Relaxed structures: BaSb

In BaSb, a fraction x of the Sb atoms was replaced by As. Every composition used one cell of 8 atoms with 4 of these sites, and the atoms and the lattice relaxed.

BaSb (P-1), relaxed in r2SCAN (VASP):
{"group": "P-1", "cell": {"a": 4.876, "b": 5.324, "c": 6.769, "alpha": 99.58, "beta": 111.09, "gamma": 90.0}, "sites": [["Ba", "2i", 0.1245, 0.2381, 0.2494], ["Sb", "2i", 0.4063, 0.3015, 0.8122]]}

BaSb (P-1), relaxed in PBEsol (VASP):
{"group": "P-1", "cell": {"a": 4.784, "b": 5.219, "c": 6.646, "alpha": 99.18, "beta": 111.08, "gamma": 90.0}, "sites": [["Ba", "2i", 0.1245, 0.2346, 0.2493], ["Sb", "2i", 0.4062, 0.298, 0.8123]]}

Ba4Sb3As (P1), relaxed in PBEsol (VASP):
8
Lattice="6.089 -2.3819 0.01 -0.878 4.7254 5.0942 -0.8523 -4.7355 5.1081" pbc="T T T"
Ba 1.446 0.025 1.201
Sb 0.527 -2.361 3.553
Sb 0.493 2.349 3.555
Ba 3.921 -2.373 3.878
Ba 0.37 -0.055 6.273
Sb 3.77 -0.026 6.59
As 3.852 -4.748 6.757
Ba 3.056 -2.38 9.041

Ba2SbAs (Cm), relaxed in r2SCAN (VASP):
{"group": "Cm", "cell": {"a": 12.176, "b": 4.767, "c": 5.188, "beta": 99.7}, "sites": [["As", "2a", 0.4048, 0, 0.3174], ["Ba", "2a", 0.1303, 0, 0.2323], ["Ba", "2a", 0.3764, 0.5, 0.7629], ["Sb", "2a", 0.0884, 0.5, 0.6874]]}

Ba2SbAs (Cm), relaxed in PBEsol (VASP):
{"group": "Cm", "cell": {"a": 11.97, "b": 4.678, "c": 5.091, "beta": 99.29}, "sites": [["As", "2a", 0.4052, 0, 0.3125], ["Ba", "2a", 0.1299, 0, 0.229], ["Ba", "2a", 0.3763, 0.5, 0.7685], ["Sb", "2a", 0.0886, 0.5, 0.69]]}

Ba4SbAs3 (P1), relaxed in PBEsol (VASP):
8
Lattice="5.845 -2.3117 0.031 -0.8233 4.5905 4.9961 -0.8034 -4.605 5.0129" pbc="T T T"
Ba 1.298 -0.012 1.141
As 0.454 2.304 3.354
Sb 0.508 -2.313 3.499
Ba 3.84 -2.255 3.891
Ba 0.484 -0.024 6.182
As 3.734 -4.614 6.627
As 3.684 -0.027 6.604
Ba 2.872 -2.364 8.863

BaAs (P-1), relaxed in r2SCAN (VASP):
{"group": "P-1", "cell": {"a": 4.597, "b": 5.099, "c": 6.247, "alpha": 81.62, "beta": 68.42, "gamma": 89.99}, "sites": [["As", "2i", 0.4117, 0.3245, 0.1768], ["Ba", "2i", 0.1261, 0.233, 0.748]]}

BaAs (started in P-1), relaxed in PBEsol (VASP):
{"group": "C2/m", "cell": {"a": 11.444, "b": 4.517, "c": 5.005, "beta": 98.72}, "sites": [["As", "4i", 0.0884, 0.5, 0.6789], ["Ba", "4i", 0.1261, 0, 0.2282]]}
